Computed properties of LuNi2TaO6 (R3)

This crystal was built from ScNi2TaO6 (R3) by replacing Sc by Lu.

Method
Our DFT code relaxed the cell in HSE06, with our DFT code's soft PAW datasets, plane waves to 420 eV, Gaussian smearing of 0.02 eV, and energies, forces and stresses corrected to twice the k-points along each axis by r2SCAN's change. A copy was also relaxed with r2SCAN (our DFT code).

Computing times, on virtual CPUs of a shared AMD EPYC server
Method | k-points | One run
HSE06 (our DFT code) | 3×3×3 | 2 min on 1 CPU
r2SCAN (our DFT code) | 6×6×6 | 2.1 min on 1 CPU
r2SCAN (our DFT code, second run) | 6×6×6 | 3.6 min on 2 CPUs
TASK (VASP) | 6×6×6 | not given
CAM-B3LYP (our DFT code) | 3×3×3 | 98 s on 1 CPU
PBEsol+DMFT (w2dynamics) | 8×8×8 | not given
One run is the wall time to compute the 10-atom cell from scratch, at fixed geometry with those k-points, plus any analysis of its bands, orbitals and charges, which differs between methods. Semilocal runs correct the energies, forces and stresses of HSE06 (our DFT code) and CAM-B3LYP (our DFT code) for a coarse k-mesh, and a single run's time leaves them out. DMFT's k-points and times are for primitive cells, which can have fewer atoms, and one run covers its bands and all the iterations of its loop.

The HSE06 k-mesh is coarse, which can put its gap about 0.05 eV off. Bulk LuNi2TaO6 was computed with one antiparallel order, which can lower its symmetry. At its relaxed geometry under PBEsol, the parallel order ends about 100 meV per magnetic atom higher, and no other order was tried. That test may not hold for HSE06, which finds much larger moments.

Structure
The crystal is trigonal (R3). Its primitive cell in JSON:
{"lattice_angstrom": [[2.6163, 1.5105, 4.7693], [-2.6163, 1.5105, 4.7693], [0.0, -3.021, 4.7693]], "species": ["O", "O", "O", "O", "O", "O", "Lu", "Ni", "Ni", "Ta"], "fractional": [[0.075, 0.4168, 0.7172], [0.4168, 0.7172, 0.075], [0.7172, 0.075, 0.4168], [0.8769, 0.6172, 0.1934], [0.6172, 0.1934, 0.8769], [0.1934, 0.8769, 0.6172], [0.2923, 0.2923, 0.2923], [0.9986, 0.9986, 0.9986], [0.4994, 0.4994, 0.4994], [0.7982, 0.7982, 0.7982]]}

Properties
Band gap (eV): HSE06 gives 4.68, r2SCAN gives 2.43
Formation energy (eV/atom): HSE06 gives −2.557, r2SCAN gives −2.521
Volume per atom (Å³): HSE06 gives 11.31, r2SCAN gives 11.22
Bulk modulus (GPa): HSE06 gives 177, r2SCAN gives 180

In HSE06 the gap is indirect. CAM-B3LYP typically makes a semiconductor's gap 2.5 eV too wide. The hybrid CAM-B3LYP in our DFT code disagrees on the band gap, giving 7.89 eV. PBEsol in our DFT code disagrees on the band gap, giving 0.96 eV. Dynamical mean-field theory (PBEsol+DMFT in w2dynamics; U = 8.9 eV and J = 0.93 eV on Ni d; a static U of 8 eV on O p; no 4f states) describes the paramagnet at 600 K. Such results depend on U and J, and a gap is typically 0.6 eV off. The paramagnet is an insulator, whose states are 55% Ni d just below the gap and 9% just above. It has a gap of about 4.0 eV and unscreened d moments of up to 1.9 μB.

Stability
At 0 K, PBEsol in our DFT code finds no imaginary vibration at the zone centre.